Relaxed structures: CuSnAsS4

One point defect at a time was put into CuSnAsS4: Sn-on-As antisite; Cu-on-Sn antisite; Cu interstitial. The perfect cell has 28 atoms. Its lattice was held, and the atoms relaxed.

CuSnAsS4 (Imma), relaxed in r2SCAN+D3(BJ)-ATM:
{"group": "Imma", "cell": {"a": 7.283, "b": 7.476, "c": 10.265}, "sites": [["As", "4c", 0.25, 0.25, 0.25], ["Cu", "4e", 0, 0.25, 0.634], ["S", "8h", 0, 0.0069, 0.2486], ["S", "8i", 0.2458, 0.25, 0.9987], ["Sn", "4a", 0, 0, 0]]}

A neutral Sn-on-As antisite in CuSnAsS4 (Imma), 28-atom cell, relaxed in r2SCAN:
{"group": "P2/m", "cell": {"a": 7.318, "b": 7.503, "c": 10.316, "beta": 90.0}, "sites": [["As", "1a", 0, 0, 0], ["As", "1f", 0, 0.5, 0.5], ["As", "1h", 0.5, 0.5, 0.5], ["Cu", "2m", 0.2512, 0, 0.6197], ["Cu", "2n", 0.2542, 0.5, 0.881], ["S", "2m", 0.0008, 0, 0.2501], ["S", "2m", 0.4943, 0, 0.252], ["S", "2n", 0.0015, 0.5, 0.7499], ["S", "2n", 0.4932, 0.5, 0.2496], ["S", "4o", 0.2485, 0.2449, 0.0019], ["S", "4o", 0.2494, 0.2572, 0.5018], ["Sn", "1d", 0.5, 0, 0], ["Sn", "4o", 0.2451, 0.2516, 0.2541]]}

A neutral Sn-on-As antisite in CuSnAsS4 (Imma), 28-atom cell, relaxed in PBEsol:
{"group": "P2/m", "cell": {"a": 7.259, "b": 7.464, "c": 10.209, "beta": 90.0}, "sites": [["As", "1a", 0, 0, 0], ["As", "1f", 0, 0.5, 0.5], ["As", "1h", 0.5, 0.5, 0.5], ["Cu", "2m", 0.2521, 0, 0.6192], ["Cu", "2n", 0.255, 0.5, 0.8815], ["S", "2m", 0.0023, 0, 0.7495], ["S", "2m", 0.4943, 0, 0.2542], ["S", "2n", 0.0048, 0.5, 0.7497], ["S", "2n", 0.4943, 0.5, 0.2491], ["S", "4o", 0.2467, 0.2457, 0.0003], ["S", "4o", 0.2492, 0.2582, 0.5048], ["Sn", "1d", 0.5, 0, 0], ["Sn", "4o", 0.2439, 0.2517, 0.2545]]}

A neutral Sn-on-As antisite in CuSnAsS4 (Imma), 28-atom cell, relaxed in r2SCAN+D3(BJ)-ATM:
{"group": "P2/m", "cell": {"a": 7.283, "b": 7.476, "c": 10.265, "beta": 90.0}, "sites": [["As", "1a", 0, 0, 0], ["As", "1f", 0, 0.5, 0.5], ["As", "1h", 0.5, 0.5, 0.5], ["Cu", "2m", 0.2513, 0, 0.6195], ["Cu", "2n", 0.2541, 0.5, 0.8813], ["S", "2m", 0.0003, 0, 0.2503], ["S", "2m", 0.4943, 0, 0.2524], ["S", "2n", 0.002, 0.5, 0.75], ["S", "2n", 0.4935, 0.5, 0.2494], ["S", "4o", 0.2484, 0.2452, 0.0016], ["S", "4o", 0.2494, 0.2573, 0.5023], ["Sn", "1d", 0.5, 0, 0], ["Sn", "4o", 0.245, 0.2516, 0.2541]]}

A neutral Cu-on-Sn antisite in CuSnAsS4 (Imma), 28-atom cell, spin-polarized, relaxed in r2SCAN:
{"group": "P2/m", "cell": {"a": 7.503, "b": 7.318, "c": 10.316, "beta": 90.0}, "sites": [["As", "4o", 0.2582, 0.2495, 0.2372], ["Cu", "1d", 0.5, 0, 0], ["Cu", "2m", 0.2594, 0, 0.6404], ["Cu", "2n", 0.2408, 0.5, 0.8797], ["S", "2m", 0.0074, 0, 0.2462], ["S", "2m", 0.4954, 0, 0.2291], ["S", "2n", 0.011, 0.5, 0.2465], ["S", "2n", 0.4941, 0.5, 0.2433], ["S", "4o", 0.2521, 0.2566, 0.5054], ["S", "4o", 0.2566, 0.2393, 0.0033], ["Sn", "1a", 0, 0, 0], ["Sn", "1f", 0, 0.5, 0.5], ["Sn", "1h", 0.5, 0.5, 0.5]]}

A neutral Cu-on-Sn antisite in CuSnAsS4 (Imma), 28-atom cell, spin-polarized, relaxed in PBEsol (doubtful):
{"group": "P2/m", "cell": {"a": 7.464, "b": 7.259, "c": 10.209, "beta": 90.0}, "sites": [["As", "4o", 0.2579, 0.2496, 0.2401], ["Cu", "1d", 0.5, 0, 0], ["Cu", "2m", 0.259, 0, 0.6415], ["Cu", "2n", 0.242, 0.5, 0.8803], ["S", "2m", 0.0094, 0, 0.2496], ["S", "2m", 0.4964, 0, 0.2275], ["S", "2n", 0.0112, 0.5, 0.244], ["S", "2n", 0.4952, 0.5, 0.243], ["S", "4o", 0.2518, 0.2528, 0.5055], ["S", "4o", 0.2607, 0.2389, 0.001], ["Sn", "1a", 0, 0, 0], ["Sn", "1f", 0, 0.5, 0.5], ["Sn", "1h", 0.5, 0.5, 0.5]]}

A neutral Cu-on-Sn antisite in CuSnAsS4 (Imma), 28-atom cell, spin-polarized, relaxed in r2SCAN+D3(BJ)-ATM:
{"group": "P2/m", "cell": {"a": 7.476, "b": 7.283, "c": 10.265, "beta": 90.0}, "sites": [["As", "4o", 0.2582, 0.2494, 0.2377], ["Cu", "1d", 0.5, 0, 0], ["Cu", "2m", 0.2595, 0, 0.64], ["Cu", "2n", 0.2411, 0.5, 0.8796], ["S", "2m", 0.0077, 0, 0.2473], ["S", "2m", 0.4956, 0, 0.2296], ["S", "2n", 0.0107, 0.5, 0.2462], ["S", "2n", 0.4946, 0.5, 0.2431], ["S", "4o", 0.2521, 0.2559, 0.5051], ["S", "4o", 0.2569, 0.2392, 0.0028], ["Sn", "1a", 0, 0, 0], ["Sn", "1f", 0, 0.5, 0.5], ["Sn", "1h", 0.5, 0.5, 0.5]]}

A neutral Cu interstitial in CuSnAsS4 (Imma), 28-atom cell, relaxed in r2SCAN:
29
Lattice="-7.3179 0 0 0 -7.5026 0 0 0 10.3162" pbc="T T T"
S -5.448 -5.547 0.02
S -1.848 -5.547 0.019
Sn -7.307 -3.751 0
Cu -3.65 -3.751 0
Sn -7.308 0 0
Cu -3.648 -5.7 1.517
S -7.307 -3.705 2.605
S -3.649 -3.706 2.613
As -5.531 -1.879 2.645
As -1.765 -1.876 2.646
S -3.648 -0.091 2.636
S -7.307 -0.084 2.663
Cu -7.307 -5.631 3.839
S -5.455 -5.625 5.164
S -1.843 -5.626 5.164
Sn -3.648 -3.751 5.158
S -5.455 -1.877 5.152
S -1.843 -1.877 5.153
Sn -3.649 0 5.158
Cu -7.307 -1.871 6.477
S -7.307 -7.418 7.653
S -3.648 -7.412 7.681
As -5.531 -5.624 7.671
As -1.765 -5.626 7.67
S -7.307 -3.798 7.711
S -3.649 -3.797 7.703
Cu -3.648 -1.803 8.799
S -5.448 -1.955 10.296
S -1.848 -1.955 10.297

A neutral Cu interstitial in CuSnAsS4 (Imma), 28-atom cell, relaxed in PBEsol:
29
Lattice="-7.2592 0 0 0 -7.4643 0 0 0 10.2085" pbc="T T T"
S -5.387 -5.527 0.013
S -1.85 -5.527 0.012
Sn -7.249 -3.732 0
Cu -3.625 -3.732 0
Sn -7.249 0 0
Cu -3.616 -5.683 1.492
S -3.619 -3.679 2.539
S -7.249 -3.694 2.593
As -5.48 -1.875 2.603
As -1.759 -1.874 2.604
S -7.249 -0.083 2.644
S -3.62 -0.11 2.574
Cu -7.249 -5.608 3.789
S -5.422 -5.597 5.096
S -1.817 -5.598 5.095
Sn -3.619 -3.732 5.104
S -5.422 -1.867 5.113
S -1.817 -1.867 5.114
Sn -3.62 0 5.104
Cu -7.249 -1.856 6.42
S -7.249 -7.381 7.564
S -3.62 -7.354 7.635
As -5.48 -5.589 7.605
As -1.759 -5.59 7.605
S -7.249 -3.77 7.615
S -3.619 -3.785 7.669
Cu -3.616 -1.781 8.716
S -5.387 -1.937 10.195
S -1.85 -1.937 10.196

A neutral Cu interstitial in CuSnAsS4 (Imma), 28-atom cell, relaxed in r2SCAN+D3(BJ)-ATM:
29
Lattice="-7.2835 0 0 0 -7.4757 0 0 0 10.2651" pbc="T T T"
S -5.422 -5.534 0.021
S -1.841 -5.534 0.021
Sn -7.273 -3.738 0
Cu -3.629 -3.738 0
Sn -7.272 0 0
Cu -3.632 -5.686 1.507
S -7.273 -3.695 2.595
S -3.632 -3.696 2.593
As -5.504 -1.875 2.63
As -1.759 -1.87 2.63
S -3.631 -0.096 2.616
S -7.273 -0.083 2.651
Cu -7.273 -5.612 3.815
S -5.432 -5.605 5.135
S -1.831 -5.605 5.135
Sn -3.631 -3.738 5.133
S -5.432 -1.871 5.13
S -1.831 -1.87 5.13
Sn -3.632 0 5.133
Cu -7.273 -1.863 6.45
S -7.273 -7.392 7.614
S -3.631 -7.38 7.65
As -5.504 -5.601 7.635
As -1.759 -5.605 7.636
S -7.273 -3.781 7.671
S -3.632 -3.78 7.672
Cu -3.632 -1.79 8.758
S -5.422 -1.942 10.244
S -1.841 -1.941 10.244
